Relaxed structures: CeZrNi4

In CeZrNi4, one Zr atom in 4 was replaced by V or Hf. All runs used one cell of 24 atoms, in which the atoms and the lattice relaxed.

V substituting for Zr in CeZrNi4 (F-43m), 1 in 4, spin-polarized, relaxed in PBEsol (VASP):
{"group": "P-43m", "cell": {"a": 6.95}, "sites": [["Ce", "4e", 0.263, 0.263, 0.737], ["Ni", "4e", 0.1242, 0.1242, 0.1242], ["Ni", "12i", 0.1237, 0.3725, 0.3725], ["V", "1b", 0.5, 0.5, 0.5], ["Zr", "3d", 0, 0, 0.5]]}
